Relaxed structures: SnWO5

In SnWO5, every Sn atom was replaced by Ti, Ge or Hf. Each began in the structure of SnWO5, and the atoms and the lattice relaxed within its symmetry.

GeWO5 (I4mm), unstable to distortion according to a learned potential, relaxed in PBE (Quantum ESPRESSO):
{"group": "I4mm", "cell": {"a": 5.104, "c": 8.904}, "sites": [["Ge", "2a", 0, 0, 0.2059], ["O", "2a", 0, 0, 0.0005], ["O", "8c", 0.2479, 0.2479, 0.249], ["W", "2a", 0, 0, 0.7975]]}

GeWO5 (I4mm), held on the lattice of SnWO5, relaxed in PBE (Quantum ESPRESSO):
{"group": "I4mm", "cell": {"a": 5.341, "c": 9.383}, "sites": [["Ge", "2a", 0, 0, 0.2053], ["O", "2a", 0, 0, 0.9954], ["O", "8c", 0.2487, 0.2487, 0.7503], ["W", "2a", 0, 0, 0.7982]]}
